Relaxed structures: Si3N4

The amount of C in Si3N4 was varied, by putting it in place of one N atom (site 1 of 2) in cells of 56, 28 and 14 atoms. In each cell the atoms and the lattice relaxed.

C substituting for N (site 1 of 2) in Si3N4 (P63/m), 3.12% C, spin-polarized, relaxed in PBEsol (VASP):
{"group": "P-6", "cell": {"a": 7.66, "c": 11.627}, "sites": [["C", "1a", 0, 0, 0], ["N", "1b", 0, 0, 0.5], ["N", "2g", 0, 0, 0.246], ["N", "2h", "1/3", "2/3", 0.1254], ["N", "2h", "1/3", "2/3", 0.3754], ["N", "3j", 0.3738, 0.3679, 0], ["N", "3k", 0.3669, 0.3635, 0.5], ["N", "6l", 0.3362, 0.0331, 0.375], ["N", "6l", 0.342, 0.0367, 0.1263], ["N", "6l", 0.3639, 0.3629, 0.2505], ["Si", "3j", 0.2706, 0.1073, 0], ["Si", "3k", 0.2606, 0.102, 0.5], ["Si", "6l", 0.0735, 0.5652, 0.3751], ["Si", "6l", 0.0737, 0.5658, 0.1255], ["Si", "6l", 0.2611, 0.1022, 0.2497]]}

C substituting for N (site 1 of 2) in Si3N4 (P63/m), 6.25% C, spin-polarized, relaxed in PBEsol (VASP):
{"group": "P-6", "cell": {"a": 7.69, "c": 5.811}, "sites": [["C", "1c", "1/3", "2/3", 0], ["N", "1d", "1/3", "2/3", 0.5], ["N", "2i", "2/3", "1/3", 0.25], ["N", "3j", 0.3274, 0.292, 0], ["N", "3k", 0.3343, 0.3045, 0.5], ["N", "6l", 0.029, 0.3255, 0.2527], ["Si", "3j", 0.171, 0.3959, 0], ["Si", "3k", 0.1751, 0.4051, 0.5], ["Si", "6l", 0.4073, 0.2316, 0.2508]]}

C substituting for N (site 1 of 2) in Si3N4 (P63/m), 12.5% C, relaxed in PBEsol (VASP):
{"group": "P-6", "cell": {"a": 7.762, "c": 2.884}, "sites": [["C", "1b", 0, 0, 0.5], ["N", "1c", "1/3", "2/3", 0], ["N", "3j", 0.3477, 0.0408, 0], ["N", "3k", 0.3678, 0.3671, 0.5], ["Si", "3j", 0.0752, 0.5653, 0], ["Si", "3k", 0.2713, 0.1095, 0.5]]}
